Tb2Ni17Si8P (Fmmm)

The starting structure is that of Ce2Ni17Si9 (Fmmm), with Ce replaced by Tb, and the Si on one of its sites replaced by P.

VASP relaxed the atoms and the lattice in PBE, with PBE PAW potentials (Si, P, Ni_pv, Tb_3), a 520 eV cutoff, Gaussian smearing of 0.1 eV and 4×4×4 k-points along the computed cell's own vectors. The spins are collinear and spin–orbit coupling is left out, so no moment has an orbital part. An atom's moment is the part within a sphere round it, so the atoms' moments needn't add up to the cell's.

Computing times, on virtual CPUs of a shared Intel Xeon server
Method | k-points | Work | Runs | Total CPU time
PBE (VASP) | 4×4×4 | 1 cell of 28 atoms, relaxed | 2 | 2.8 h
A total includes any relaxation, mostly from another method's geometry, and further runs for band edges, spin states, other properties or references, whose cells and meshes can differ.

The 4f electrons of Tb are frozen in the core, as in Tb³⁺, so no computed moment includes theirs. By Hund's rules the free ion has 9 μB, from spin and orbit together, and a crystal's field can lower that. The PBE formation energy is against the pure elements, each relaxed by the same method, and has no fitted corrections. In a test on known compounds, such values lay typically 0.05 eV per atom from measured enthalpies, and over 0.18 in one case of ten. It doesn't show whether the crystal is stable against other compounds.

The crystal is orthorhombic (Fmmm). Its 28-atom cell in fractional coordinates:
a, b, c = 8.014, 7.852, 7.773 Å; α, β, γ = 61.71°, 59.63°, 58.66°
Si 0.6949 0.0575 0.9425
Si 0.0575 0.6949 0.3051
Si 0.2097 0.555 0.7903
Si 0.555 0.2097 0.445
Si 0.3051 0.9425 0.0575
Si 0.9425 0.3051 0.6949
Si 0.7903 0.445 0.2097
Si 0.445 0.7903 0.555
P 0 0 0
Ni 0.7178 0.2822 0.0592
Ni 0.2822 0.7178 0.9408
Ni 0.2009 0.7991 0.4354
Ni 0.7991 0.2009 0.5646
Ni 0.4354 0.5646 0.2009
Ni 0.5646 0.4354 0.7991
Ni 0.0592 0.9408 0.7178
Ni 0.9408 0.0592 0.2822
Ni 0.4413 0.1895 0.8105
Ni 0.1895 0.4413 0.5587
Ni 0.943 0.6862 0.057
Ni 0.6862 0.943 0.3138
Ni 0.5587 0.8105 0.1895
Ni 0.8105 0.5587 0.4413
Ni 0.057 0.3138 0.943
Ni 0.3138 0.057 0.6862
Ni 0.5 0.5 0.5
Tb 0.25 0.25 0.25
Tb 0.75 0.75 0.75

Spin moments in μB, without the 4f electrons of Tb, in the same order of atoms:
PBE: 0.00 0.00 0.00 0.00 0.00 0.00 0.00 0.00 0.00 0.00 0.00 0.00 0.00 0.00 0.00 0.00 0.00 0.00 0.00 0.00 0.00 0.00 0.00 0.00 0.00 0.00 0.00 0.00

Property | Method and value
Net spin moment of the 28-atom cell, without the 4f electrons of Tb | PBE gives 0.00 μB
Formation energy | PBE gives −0.584 eV/atom
Volume | PBE gives 12.33 Å³ per atom

In PBE the state given has no atom with a moment of 0.1 μB or more, and no gap or one of under 0.1 eV. Its spins started with sizes of 1.5 μB on Ni. The crystal was relaxed from a start with parallel spins. No antiparallel start was tried, and one might keep its moments. The relaxation kept the symmetry of the atoms and their starting spins. Any distortions of under 0.02 Å were then averaged out.